Relaxed structures: Zn7S4Se3

Biaxial strain was applied to Zn7S4Se3 in the (0001) plane. Positive strain is tensile. Indices refer to the conventional cell of the ordered crystal (R3m). On the cubic axes of the simpler crystal in which S and Se aren't told apart, (0001) is of the type {111}. The atoms and the rest of the lattice relaxed, so that the only stress is the imposed one.

Zn7S4Se3 (R3m), -0.8% biaxial strain in the (0001) plane, relaxed in r2SCAN (VASP):
{"group": "R3m", "cell": {"a": 3.863, "c": 67.128}, "sites": [["S", "3a", 0, 0, 0.0354], ["S", "3a", 0, 0, 0.1772], ["S", "3a", 0, 0, 0.3228], ["S", "3a", 0, 0, 0.4646], ["Se", "3a", 0, 0, 0.6079], ["Se", "3a", 0, 0, 0.7497], ["Se", "3a", 0, 0, 0.8915], ["Zn", "3a", 0, 0, 0.0006], ["Zn", "3a", 0, 0, 0.1424], ["Zn", "3a", 0, 0, 0.2881], ["Zn", "3a", 0, 0, 0.4299], ["Zn", "3a", 0, 0, 0.5716], ["Zn", "3a", 0, 0, 0.7133], ["Zn", "3a", 0, 0, 0.855]]}

Zn7S4Se3 (R3m), -0.8% biaxial strain in the (0001) plane, relaxed in PBEsol (VASP):
{"group": "R3m", "cell": {"a": 3.842, "c": 66.833}, "sites": [["S", "3a", 0, 0, 0.5354], ["S", "3a", 0, 0, 0.6771], ["S", "3a", 0, 0, 0.8228], ["S", "3a", 0, 0, 0.9646], ["Se", "3a", 0, 0, 0.1086], ["Se", "3a", 0, 0, 0.2503], ["Se", "3a", 0, 0, 0.3921], ["Zn", "3a", 0, 0, 0.1451], ["Zn", "3a", 0, 0, 0.2868], ["Zn", "3a", 0, 0, 0.4284], ["Zn", "3a", 0, 0, 0.57], ["Zn", "3a", 0, 0, 0.7117], ["Zn", "3a", 0, 0, 0.8576], ["Zn", "3a", 0, 0, 0.9993]]}

Zn7S4Se3 (R3m), +0.8% biaxial strain in the (0001) plane, relaxed in r2SCAN (VASP):
{"group": "R3m", "cell": {"a": 3.925, "c": 66.469}, "sites": [["S", "3a", 0, 0, 0.0356], ["S", "3a", 0, 0, 0.1774], ["S", "3a", 0, 0, 0.323], ["S", "3a", 0, 0, 0.4648], ["Se", "3a", 0, 0, 0.6082], ["Se", "3a", 0, 0, 0.7499], ["Se", "3a", 0, 0, 0.8917], ["Zn", "3a", 0, 0, 0.0004], ["Zn", "3a", 0, 0, 0.1422], ["Zn", "3a", 0, 0, 0.2879], ["Zn", "3a", 0, 0, 0.4297], ["Zn", "3a", 0, 0, 0.5715], ["Zn", "3a", 0, 0, 0.713], ["Zn", "3a", 0, 0, 0.8548]]}

Zn7S4Se3 (R3m), +0.8% biaxial strain in the (0001) plane, relaxed in PBEsol (VASP):
{"group": "R3m", "cell": {"a": 3.904, "c": 66.128}, "sites": [["S", "3a", 0, 0, 0.0357], ["S", "3a", 0, 0, 0.1774], ["S", "3a", 0, 0, 0.3231], ["S", "3a", 0, 0, 0.4648], ["Se", "3a", 0, 0, 0.6082], ["Se", "3a", 0, 0, 0.7499], ["Se", "3a", 0, 0, 0.8917], ["Zn", "3a", 0, 0, 0.0004], ["Zn", "3a", 0, 0, 0.1422], ["Zn", "3a", 0, 0, 0.288], ["Zn", "3a", 0, 0, 0.4297], ["Zn", "3a", 0, 0, 0.5714], ["Zn", "3a", 0, 0, 0.713], ["Zn", "3a", 0, 0, 0.8547]]}

Zn7S4Se3 (R3m), +1.6% biaxial strain in the (0001) plane, relaxed in r2SCAN (VASP):
{"group": "R3m", "cell": {"a": 3.956, "c": 66.161}, "sites": [["S", "3a", 0, 0, 0.5351], ["S", "3a", 0, 0, 0.6769], ["S", "3a", 0, 0, 0.8225], ["S", "3a", 0, 0, 0.9643], ["Se", "3a", 0, 0, 0.1082], ["Se", "3a", 0, 0, 0.25], ["Se", "3a", 0, 0, 0.3917], ["Zn", "3a", 0, 0, 0.1453], ["Zn", "3a", 0, 0, 0.2871], ["Zn", "3a", 0, 0, 0.4287], ["Zn", "3a", 0, 0, 0.5704], ["Zn", "3a", 0, 0, 0.7122], ["Zn", "3a", 0, 0, 0.8579], ["Zn", "3a", 0, 0, 0.9997]]}

Zn7S4Se3 (R3m), +1.6% biaxial strain in the (0001) plane, relaxed in PBEsol (VASP):
{"group": "R3m", "cell": {"a": 3.935, "c": 65.796}, "sites": [["S", "3a", 0, 0, 0.0358], ["S", "3a", 0, 0, 0.1775], ["S", "3a", 0, 0, 0.3231], ["S", "3a", 0, 0, 0.4649], ["Se", "3a", 0, 0, 0.6083], ["Se", "3a", 0, 0, 0.75], ["Se", "3a", 0, 0, 0.8918], ["Zn", "3a", 0, 0, 0.0004], ["Zn", "3a", 0, 0, 0.1421], ["Zn", "3a", 0, 0, 0.2879], ["Zn", "3a", 0, 0, 0.4296], ["Zn", "3a", 0, 0, 0.5713], ["Zn", "3a", 0, 0, 0.7129], ["Zn", "3a", 0, 0, 0.8546]]}

Zn7S4Se3 (R3m), +1.6% biaxial strain in the (0001) plane, other dimensions held, relaxed in r2SCAN (VASP):
{"group": "R3m", "cell": {"a": 3.956, "c": 66.781}, "sites": [["S", "3a", 0, 0, 0.5352], ["S", "3a", 0, 0, 0.677], ["S", "3a", 0, 0, 0.8226], ["S", "3a", 0, 0, 0.9644], ["Se", "3a", 0, 0, 0.1082], ["Se", "3a", 0, 0, 0.2501], ["Se", "3a", 0, 0, 0.3917], ["Zn", "3a", 0, 0, 0.1452], ["Zn", "3a", 0, 0, 0.2871], ["Zn", "3a", 0, 0, 0.4285], ["Zn", "3a", 0, 0, 0.5703], ["Zn", "3a", 0, 0, 0.7121], ["Zn", "3a", 0, 0, 0.8578], ["Zn", "3a", 0, 0, 0.9996]]}

Zn7S4Se3 (R3m), +1.6% biaxial strain in the (0001) plane, other dimensions held, relaxed in PBEsol (VASP):
{"group": "R3m", "cell": {"a": 3.935, "c": 66.474}, "sites": [["S", "3a", 0, 0, 0.0357], ["S", "3a", 0, 0, 0.1774], ["S", "3a", 0, 0, 0.323], ["S", "3a", 0, 0, 0.4648], ["Se", "3a", 0, 0, 0.6082], ["Se", "3a", 0, 0, 0.7499], ["Se", "3a", 0, 0, 0.8917], ["Zn", "3a", 0, 0, 0.0004], ["Zn", "3a", 0, 0, 0.1422], ["Zn", "3a", 0, 0, 0.288], ["Zn", "3a", 0, 0, 0.4297], ["Zn", "3a", 0, 0, 0.5714], ["Zn", "3a", 0, 0, 0.713], ["Zn", "3a", 0, 0, 0.8547]]}
